Relaxed structures: TiVMn2B2

Shear strain was applied to TiVMn2B2 between [010] and [100]. The strain is the decrease of the right angle between them, in hundredths of a radian. Indices refer to the conventional cell of the ordered crystal (Fmm2). Only the atoms relaxed in the strained cells.

TiVMn2B2 (Fmm2), +1.5% shear strain between [010] and [100], spin-polarized, relaxed in PBEsol:
{"group": "C2", "cell": {"a": 4.336, "b": 7.151, "c": 4.307, "beta": 119.35}, "sites": [["B", "2b", 0, 0.2539, 0.5], ["B", "2b", 0, 0.7538, 0.5], ["Mn", "4c", 0.1692, 0.5012, 0.3383], ["Ti", "2a", 0, 0.1607, 0], ["V", "2a", 0, 0.8294, 0]]}

TiVMn2B2 (Fmm2), +3% shear strain between [010] and [100], spin-polarized, relaxed in PBEsol:
{"group": "C2", "cell": {"a": 4.336, "b": 7.151, "c": 4.279, "beta": 118.71}, "sites": [["B", "2b", 0, 0.2539, 0.5], ["B", "2b", 0, 0.7537, 0.5], ["Mn", "4c", 0.1691, 0.5012, 0.3383], ["Ti", "2a", 0, 0.1606, 0], ["V", "2a", 0, 0.8294, 0]]}

TiVMn2B2 (Fmm2), +4.5% shear strain between [010] and [100], spin-polarized, relaxed in PBEsol:
{"group": "C2", "cell": {"a": 4.337, "b": 7.151, "c": 4.251, "beta": 118.05}, "sites": [["B", "2b", 0, 0.2541, 0.5], ["B", "2b", 0, 0.7537, 0.5], ["Mn", "4c", 0.1691, 0.5012, 0.3381], ["Ti", "2a", 0, 0.1605, 0], ["V", "2a", 0, 0.8294, 0]]}
